Relaxed structures: Ag3SnP7

In Ag3SnP7, every Sn atom was replaced by Si or Pb. Each began in the structure of Ag3SnP7, and the atoms and the lattice relaxed within its symmetry.

Ag3SnP7 (P21/m), relaxed in LDA (CP2K):
{"group": "P2_1/m", "cell": {"a": 6.285, "b": 10.924, "c": 6.429, "beta": 108.42}, "sites": [["Ag", "2e", 0.0719, 0.25, 0.3207], ["Ag", "4f", 0.3077, 0.606, 0.6879], ["P", "2e", 0.2691, 0.25, 0.7183], ["P", "4f", 0.1683, 0.0784, 0.8381], ["P", "4f", 0.1977, 0.5896, 0.2894], ["P", "4f", 0.2819, 0.091, 0.1962], ["Sn", "2e", 0.3087, 0.75, 0.0492]]}

Ag3SiP7 (P21/m), relaxed in PBEsol (VASP):
{"group": "P2_1/m", "cell": {"a": 6.162, "b": 10.856, "c": 6.254, "beta": 107.19}, "sites": [["Ag", "2e", 0.0762, 0.25, 0.309], ["Ag", "4f", 0.3055, 0.615, 0.6961], ["P", "2e", 0.304, 0.25, 0.7251], ["P", "4f", 0.1699, 0.0798, 0.8322], ["P", "4f", 0.2024, 0.6036, 0.2813], ["P", "4f", 0.2848, 0.0827, 0.1962], ["Si", "2e", 0.3059, 0.75, 0.0493]]}

Ag3SiP7 (P21/m), relaxed in LDA (CP2K):
{"group": "P2_1/m", "cell": {"a": 6.135, "b": 10.782, "c": 6.22, "beta": 107.35}, "sites": [["Ag", "2e", 0.0761, 0.25, 0.3083], ["Ag", "4f", 0.3043, 0.6156, 0.6968], ["P", "2e", 0.3038, 0.25, 0.7232], ["P", "4f", 0.1704, 0.0795, 0.8313], ["P", "4f", 0.2025, 0.6029, 0.2821], ["P", "4f", 0.2861, 0.0832, 0.196], ["Si", "2e", 0.3049, 0.75, 0.051]]}

Ag3PbP7 (P21/m), relaxed in PBEsol (VASP):
{"group": "P2_1/m", "cell": {"a": 6.37, "b": 11.123, "c": 6.579, "beta": 108.63}, "sites": [["Ag", "2e", 0.0882, 0.25, 0.3381], ["Ag", "4f", 0.3107, 0.5877, 0.6771], ["P", "2e", 0.2611, 0.25, 0.7252], ["P", "4f", 0.1635, 0.0805, 0.8426], ["P", "4f", 0.1988, 0.5884, 0.2856], ["P", "4f", 0.2781, 0.0915, 0.196], ["Pb", "2e", 0.3054, 0.75, 0.0261]]}

Ag3PbP7 (P21/m), relaxed in LDA (CP2K):
{"group": "P2_1/m", "cell": {"a": 6.314, "b": 10.994, "c": 6.501, "beta": 108.53}, "sites": [["Ag", "2e", 0.076, 0.25, 0.3297], ["Ag", "4f", 0.3089, 0.5974, 0.6823], ["P", "2e", 0.262, 0.25, 0.7199], ["P", "4f", 0.1664, 0.0792, 0.8407], ["P", "4f", 0.1974, 0.5873, 0.289], ["P", "4f", 0.2796, 0.0925, 0.1965], ["Pb", "2e", 0.3082, 0.75, 0.0418]]}
